Relaxed structures: TiSi

In TiSi, every Ti atom was replaced by V, Ni, Zr or Hf. Each began in the structure of TiSi, and the atoms and the lattice relaxed within its symmetry.

VSi (Cmmm), unstable to distortion according to a learned potential, relaxed in PBEsol (VASP):
{"group": "Cmmm", "cell": {"a": 3.235, "b": 4.199, "c": 3.715}, "sites": [["Si", "2d", 0, 0, 0.5], ["V", "2b", 0, 0.5, 0]]}

ZrSi (Cmmm), unstable to distortion according to a learned potential, relaxed in PBEsol (VASP):
{"group": "Cmmm", "cell": {"a": 3.893, "b": 4.675, "c": 3.85}, "sites": [["Si", "2d", 0, 0, 0.5], ["Zr", "2b", 0, 0.5, 0]]}

NiSi (Cmmm), held on the lattice of TiSi, spin-polarized, relaxed in PBEsol (VASP):
{"group": "Cmmm", "cell": {"a": 3.616, "b": 4.128, "c": 3.786}, "sites": [["Ni", "2b", 0, 0.5, 0], ["Si", "2d", 0, 0, 0.5]]}
